Hf3Rh3Ni2B (P-62m)

The starting structure is a calculated one, made by putting other elements into a structure from the Materials Project or the Crystallography Open Database and relaxing it with the learned potential PET-OMat.

How was it computed?
Structure relaxed by r2SCAN in a DFT program. Relaxed separately: the hybrid HSE06, PBEsol and the machine-learned potential MACE-MPA-0.

Computing times, on virtual CPUs of a shared Intel Xeon server
Method | k-points | One run
r2SCAN | 5×5×10 | 2.1 min on 1 CPU
PBEsol | 5×5×10 | 76 s on 1 CPU
r2SCAN (second run) | 5×5×10 | 97 s on 1 CPU
HSE06 | 5×5×10 | 1.8 min on 8 CPUs
MACE-MPA-0 | n/a | under 1 s on 1 CPU
One run is the wall time to compute the 9-atom cell from scratch, at fixed geometry with those k-points, plus any analysis of its bands, orbitals and charges, which differs between methods.

The properties listed below are for a state with no moment on Ni. HSE06 tends to make a metal's bands too wide and its moments too large, so a GGA is often nearer to measurement. The density of states is a broadened average over interpolated bands, and can be 20% or more from the value at the Fermi level itself.

Where are the atoms?
The crystal is hexagonal (P-62m). Its primitive cell in fractional coordinates:
a, b, c = 6.912, 6.912, 3.072 Å; α, β, γ = 90°, 90°, 120°
B 0 0 0
Ni 0.3333 0.6667 0.5
Ni 0.6667 0.3333 0.5
Rh 0.7679 0 0.5
Rh 0.2321 0.2321 0.5
Rh 0 0.7679 0.5
Hf 0.4006 0 0
Hf 0.5994 0.5994 0
Hf 0 0.4006 0

What is known of its stability?
At 0 K, r2SCAN finds no imaginary vibration at the zone centre, though MACE-MPA-0 finds a vibration that is very soft or unstable.

What does the calculation predict?
Property | r2SCAN | HSE06 | PBEsol | MACE-MPA-0
Formation energy (eV/atom) | −0.824 | −0.927 | −0.805 | −0.780
Volume per atom (Å³) | 14.12 | 14.07 | 13.91 | 14.54
Bulk modulus (GPa) | n/a | n/a | 218 | 189
Density of states within 0.4 eV of E_F (states/eV per atom) | 0.42 | 0.25 | 0.46 | n/a
Shear modulus (GPa) | n/a | n/a | 102 | 69
Debye temperature from elasticity (K) | n/a | n/a | 389 | 325

It has no band gap in r2SCAN. It has none in HSE06 either.